Relaxed structures: Ca2Cu4SeS3

In Ca2Cu4SeS3, every S atom was replaced by O or Te. Each began in the structure of Ca2Cu4SeS3, and the atoms and the lattice relaxed within its symmetry.

Ca2Cu4SeS3 (Cm), relaxed in r2SCAN (our DFT code):
{"group": "Cm", "cell": {"a": 14.804, "b": 3.937, "c": 6.83, "beta": 117.27}, "sites": [["Ca", "2a", 0.0024, 0.5, 0.4998], ["Ca", "2a", 0.004, 0, 0.007], ["Cu", "2a", 0.1804, 0, 0.5135], ["Cu", "2a", 0.1889, 0.5, 0.0193], ["Cu", "2a", 0.3086, 0.5, 0.459], ["Cu", "2a", 0.3114, 0, 0.9968], ["S", "2a", 0.1299, 0.5, 0.2953], ["S", "2a", 0.1308, 0, 0.7978], ["S", "2a", 0.3731, 0.5, 0.2059], ["Se", "2a", 0.3704, 0, 0.7058]]}

Ca2Cu4SeS3 (Cm), relaxed in HISS (our DFT code):
{"group": "Cm", "cell": {"a": 14.852, "b": 3.976, "c": 6.895, "beta": 117.47}, "sites": [["Ca", "2a", 0.0022, 0.5, 0.4994], ["Ca", "2a", 0.0038, 0, 0.0072], ["Cu", "2a", 0.1825, 0, 0.5167], ["Cu", "2a", 0.1888, 0.5, 0.0181], ["Cu", "2a", 0.3086, 0.5, 0.4617], ["Cu", "2a", 0.3111, 0, 0.993], ["S", "2a", 0.1279, 0.5, 0.2934], ["S", "2a", 0.1288, 0, 0.7959], ["S", "2a", 0.3741, 0.5, 0.2075], ["Se", "2a", 0.3721, 0, 0.7071]]}

Ca2Cu4SeS3 (Cm), relaxed in LDA (CP2K):
{"group": "Cm", "cell": {"a": 14.487, "b": 3.864, "c": 6.706, "beta": 117.13}, "sites": [["Ca", "2a", 0.0023, 0.5, 0.5004], ["Ca", "2a", 0.0037, 0, 0.0058], ["Cu", "2a", 0.1785, 0, 0.5092], ["Cu", "2a", 0.1879, 0.5, 0.018], ["Cu", "2a", 0.3094, 0.5, 0.4615], ["Cu", "2a", 0.3129, 0, 0.9996], ["S", "2a", 0.1303, 0.5, 0.2942], ["S", "2a", 0.1318, 0, 0.7976], ["S", "2a", 0.373, 0.5, 0.2067], ["Se", "2a", 0.3702, 0, 0.7069]]}

Ca2Cu4SeO3 (Cm), relaxed in PBEsol (our DFT code):
{"group": "Cm", "cell": {"a": 14.572, "b": 3.213, "c": 6.233, "beta": 109.55}, "sites": [["Ca", "2a", 0.4676, 0.5, 0.0122], ["Ca", "2a", 0.4975, 0, 0.5028], ["Cu", "2a", 0.1793, 0.5, 0.391], ["Cu", "2a", 0.1817, 0, 0.7125], ["Cu", "2a", 0.3138, 0, 0.5439], ["Cu", "2a", 0.316, 0.5, 0.2222], ["O", "2a", 0.0841, 0, 0.3866], ["O", "2a", 0.3961, 0, 0.1429], ["O", "2a", 0.4088, 0.5, 0.6206], ["Se", "2a", 0.1551, 0.5, 0.9653]]}

Ca2Cu4SeO3 (Cm), relaxed in HSE06 (our DFT code):
{"group": "Cm", "cell": {"a": 14.929, "b": 3.202, "c": 6.342, "beta": 109.77}, "sites": [["Ca", "2a", 0.0049, 0.5, 0.4991], ["Ca", "2a", 0.0289, 0, 0.9835], ["Cu", "2a", 0.1831, 0.5, 0.4469], ["Cu", "2a", 0.1864, 0, 0.8125], ["Cu", "2a", 0.3193, 0.5, 0.2833], ["Cu", "2a", 0.3217, 0, 0.6092], ["O", "2a", 0.0888, 0, 0.3704], ["O", "2a", 0.1018, 0.5, 0.8586], ["O", "2a", 0.4159, 0.5, 0.6049], ["Se", "2a", 0.3491, 0, 0.0316]]}

Ca2Cu4Te3Se (Cm), relaxed in PBEsol (our DFT code):
{"group": "Cm", "cell": {"a": 15.858, "b": 4.239, "c": 7.336, "beta": 117.36}, "sites": [["Ca", "2a", 0.0021, 0, 0.0011], ["Ca", "2a", 0.0092, 0.5, 0.5118], ["Cu", "2a", 0.1803, 0, 0.8685], ["Cu", "2a", 0.1827, 0.5, 0.324], ["Cu", "2a", 0.2925, 0.5, 0.1243], ["Cu", "2a", 0.3334, 0, 0.6707], ["Se", "2a", 0.1204, 0.5, 0.953], ["Te", "2a", 0.1415, 0, 0.4736], ["Te", "2a", 0.367, 0, 0.0455], ["Te", "2a", 0.3711, 0.5, 0.5275]]}

Ca2Cu4Te3Se (Cm), relaxed in HISS (our DFT code):
{"group": "Cm", "cell": {"a": 16.155, "b": 4.323, "c": 7.489, "beta": 117.57}, "sites": [["Ca", "2a", 0.4937, 0, 0.4874], ["Ca", "2a", 0.4961, 0.5, 0.0008], ["Cu", "2a", 0.1773, 0.5, 0.34], ["Cu", "2a", 0.2016, 0, 0.8707], ["Cu", "2a", 0.315, 0.5, 0.1334], ["Cu", "2a", 0.3158, 0, 0.6684], ["Se", "2a", 0.3765, 0, 0.0435], ["Te", "2a", 0.1287, 0, 0.4674], ["Te", "2a", 0.1298, 0.5, 0.9555], ["Te", "2a", 0.3654, 0.5, 0.5329]]}

Ca2Cu4Te3Se (Cm), relaxed in LDA (CP2K):
{"group": "Cm", "cell": {"a": 15.712, "b": 4.217, "c": 7.303, "beta": 117.33}, "sites": [["Ca", "2a", 0.0021, 0, 0.0013], ["Ca", "2a", 0.0096, 0.5, 0.5117], ["Cu", "2a", 0.1793, 0, 0.8676], ["Cu", "2a", 0.1823, 0.5, 0.3208], ["Cu", "2a", 0.2918, 0.5, 0.1253], ["Cu", "2a", 0.3345, 0, 0.6734], ["Se", "2a", 0.1192, 0.5, 0.9505], ["Te", "2a", 0.1414, 0, 0.4727], ["Te", "2a", 0.3679, 0, 0.048], ["Te", "2a", 0.3721, 0.5, 0.5288]]}
